Computed properties of Lu2Ga2SiGe3O14 (C2/m)

This crystal was built from In2Si2O7 (Fd-3m) by replacing 75% of the Si by Ge in an ordered pattern, then replacing In by Lu, then replacing 50% of the Lu by Ga in an ordered pattern.

Our DFT code relaxed the cell in r2SCAN, with our DFT code's soft PAW datasets, plane waves to 500 eV, Gaussian smearing of 0.02 eV. That geometry also served for the hybrid HSE06 (our DFT code). A copy was also relaxed with PBEsol (our DFT code).

Computing times, on virtual CPUs of a shared AMD EPYC server
Method | k-points | One run
r2SCAN (our DFT code) | 4×4×4 | 61 s on 1 CPU
PBEsol (our DFT code) | 4×4×4 | 48 s on 1 CPU
r2SCAN+D3(BJ) (our DFT code) | 4×4×4 | 64 s on 1 CPU
TASK (VASP) | 4×4×4 | not given
HSE06 (our DFT code) | 2×2×2 | 98 s on 1 CPU
PBEsol0 (our DFT code) | 2×2×2 | 82 s on 1 CPU
One run is the wall time to compute the 22-atom cell from scratch, at fixed geometry with those k-points, plus any analysis of its bands, orbitals and charges, which differs between methods.

A machine-learned potential finds that this structure, once disturbed, distorts and gains at least 22 meV per atom.

Method | Band gap (eV) | Formation energy (eV/atom) | Volume per atom (Å³) | Bulk modulus (GPa)
r2SCAN | 2.39 | −2.427 | 9.91 | n/a
HSE06 | 3.50 | n/a | n/a | n/a
PBEsol | 1.67 | −2.304 | 9.96 | 222

In r2SCAN the gap is indirect; the valence edge is mainly O p; the conduction edge is mainly Ga s and O s.

At 0 K, r2SCAN finds it unstable, with imaginary vibration at the zone centre (down to 146i cm⁻¹).

{"space_group": "C2/m (No. 12)", "abc_angstrom": [11.571, 6.807, 6.696], "angles": [90, 124.24, 90], "sites": [["O", "4i", 0.1006, 0, 0.3469], ["O", "8j", 0.3779, 0.22, 0.3337], ["O", "4i", 0.5773, 0, 0.3254], ["O", "8j", 0.1225, 0.3129, 0.0759], ["O", "4i", 0.8264, 0, 0.0351], ["Ge", "4e", 0.25, 0.25, 0], ["Ge", "2d", 0, 0.5, 0.5], ["Si", "2b", 0, 0.5, 0], ["Lu", "4f", 0.25, 0.25, 0.5], ["Ga", "2a", 0, 0, 0], ["Ga", "2c", 0, 0, 0.5]]}